Relaxed structures: LuH2

One point defect at a time was put into LuH2: H vacancy; Lu interstitial; C interstitial. The perfect cell has 24 atoms. Its lattice was held, and the atoms relaxed.

A neutral Lu interstitial in LuH2 (Fm-3m), 24-atom cell, relaxed in r2SCAN (VASP):
{"group": "Fm-3m", "cell": {"a": 10.007}, "sites": [["H", "32f", 0.1214, 0.1214, 0.3786], ["H", "32f", 0.1303, 0.1303, 0.1303], ["Lu", "4b", 0, 0, 0.5], ["Lu", "8c", 0.25, 0.25, 0.25], ["Lu", "24e", 0, 0, 0.2269]]}

A neutral Lu interstitial in LuH2 (Fm-3m), 24-atom cell, relaxed in PBEsol (VASP):
{"group": "Fm-3m", "cell": {"a": 9.926}, "sites": [["H", "32f", 0.1219, 0.1219, 0.3781], ["H", "32f", 0.1305, 0.1305, 0.1305], ["Lu", "4b", 0, 0, 0.5], ["Lu", "8c", 0.25, 0.25, 0.25], ["Lu", "24e", 0, 0, 0.2268]]}

A neutral C interstitial in LuH2 (Fm-3m), 24-atom cell, relaxed in r2SCAN (VASP):
{"group": "Fm-3m", "cell": {"a": 10.007}, "sites": [["C", "4b", 0, 0, 0.5], ["H", "32f", 0.1233, 0.1233, 0.1233], ["H", "32f", 0.1342, 0.1342, 0.3658], ["Lu", "8c", 0.25, 0.25, 0.25], ["Lu", "24e", 0, 0, 0.2632]]}

A neutral C interstitial in LuH2 (Fm-3m), 24-atom cell, relaxed in PBEsol (VASP):
{"group": "Fm-3m", "cell": {"a": 9.926}, "sites": [["C", "4b", 0, 0, 0.5], ["H", "32f", 0.1233, 0.1233, 0.1233], ["H", "32f", 0.1332, 0.1332, 0.3668], ["Lu", "8c", 0.25, 0.25, 0.25], ["Lu", "24e", 0, 0, 0.262]]}
